Relaxed structures: CsPrCdTe3

In CsPrCdTe3, a fraction x of the Te atoms was replaced by Se. Every composition used one cell of 12 atoms with 6 of these sites, and the atoms and the lattice relaxed.

CsPrCdTe3 (Cmcm), spin-polarized, relaxed in PBEsol:
{"group": "Cmcm", "cell": {"a": 4.557, "b": 16.728, "c": 11.839}, "sites": [["Cd", "4c", 0, 0.4644, 0.25], ["Cs", "4c", 0, 0.2504, 0.75], ["Pr", "4a", 0, 0, 0], ["Te", "4c", 0, 0.0679, 0.25], ["Te", "8f", 0, 0.3747, 0.0517]]}

CsPrCdSe3 (Cmcm), spin-polarized, relaxed in PBEsol:
{"group": "Cmcm", "cell": {"a": 4.336, "b": 15.774, "c": 11.207}, "sites": [["Cd", "4c", 0, 0.4636, 0.25], ["Cs", "4c", 0, 0.2549, 0.75], ["Pr", "4a", 0, 0, 0], ["Se", "4c", 0, 0.0637, 0.25], ["Se", "8f", 0, 0.379, 0.0516]]}
